Relaxed structures: FeIr3

In FeIr3, one Fe atom in 8 was replaced by Mg or Pb. All runs used one cell of 32 atoms, in which the atoms and the lattice relaxed.

FeIr3 (Pm-3m), spin-polarized, relaxed in HSE06 (doubtful):
{"group": "Pm-3m", "cell": {"a": 3.809}, "sites": [["Fe", "1a", 0, 0, 0], ["Ir", "3c", 0, 0.5, 0.5]]}

Mg substituting for Fe in FeIr3 (Pm-3m), 1 in 8, spin-polarized, relaxed in PBEsol (doubtful):
{"group": "Pm-3m", "cell": {"a": 7.551}, "sites": [["Fe", "1b", 0.5, 0.5, 0.5], ["Fe", "3c", 0, 0.5, 0.5], ["Fe", "3d", 0, 0, 0.5], ["Ir", "12i", 0, 0.2546, 0.2546], ["Ir", "12j", 0.25, 0.25, 0.5], ["Mg", "1a", 0, 0, 0]]}

Mg substituting for Fe in FeIr3 (Pm-3m), 1 in 8, spin-polarized, relaxed in r2SCAN (doubtful):
{"group": "Pm-3m", "cell": {"a": 7.632}, "sites": [["Fe", "1b", 0.5, 0.5, 0.5], ["Fe", "3c", 0, 0.5, 0.5], ["Fe", "3d", 0, 0, 0.5], ["Ir", "12i", 0, 0.2533, 0.2533], ["Ir", "12j", 0.2503, 0.2503, 0.5], ["Mg", "1a", 0, 0, 0]]}

Mg substituting for Fe in FeIr3 (Pm-3m), 1 in 8, spin-polarized, relaxed in HSE06 (doubtful):
{"group": "Pm-3m", "cell": {"a": 7.632}, "sites": [["Fe", "1b", 0.5, 0.5, 0.5], ["Fe", "3c", 0, 0.5, 0.5], ["Fe", "3d", 0, 0, 0.5], ["Ir", "12i", 0, 0.2528, 0.2528], ["Ir", "12j", 0.2502, 0.2502, 0.5], ["Mg", "1a", 0, 0, 0]]}

Pb substituting for Fe in FeIr3 (Pm-3m), 1 in 8, spin-polarized, relaxed in PBEsol (doubtful: the cells may be in different spin or electronic states, so their differences needn't come from the stated change):
{"group": "Pm-3m", "cell": {"a": 7.611}, "sites": [["Fe", "1b", 0.5, 0.5, 0.5], ["Fe", "3c", 0, 0.5, 0.5], ["Fe", "3d", 0, 0, 0.5], ["Ir", "12i", 0, 0.2587, 0.2587], ["Ir", "12j", 0.2509, 0.2509, 0.5], ["Pb", "1a", 0, 0, 0]]}

Pb substituting for Fe in FeIr3 (Pm-3m), 1 in 8, spin-polarized, relaxed in r2SCAN (doubtful):
{"group": "Pm-3m", "cell": {"a": 7.674}, "sites": [["Fe", "1b", 0.5, 0.5, 0.5], ["Fe", "3c", 0, 0.5, 0.5], ["Fe", "3d", 0, 0, 0.5], ["Ir", "12i", 0, 0.2582, 0.2582], ["Ir", "12j", 0.251, 0.251, 0.5], ["Pb", "1a", 0, 0, 0]]}

Pb substituting for Fe in FeIr3 (Pm-3m), 1 in 8, spin-polarized, relaxed in HSE06 (doubtful):
{"group": "Pm-3m", "cell": {"a": 7.67}, "sites": [["Fe", "1b", 0.5, 0.5, 0.5], ["Fe", "3c", 0, 0.5, 0.5], ["Fe", "3d", 0, 0, 0.5], ["Ir", "12i", 0, 0.257, 0.257], ["Ir", "12j", 0.2509, 0.2509, 0.5], ["Pb", "1a", 0, 0, 0]]}
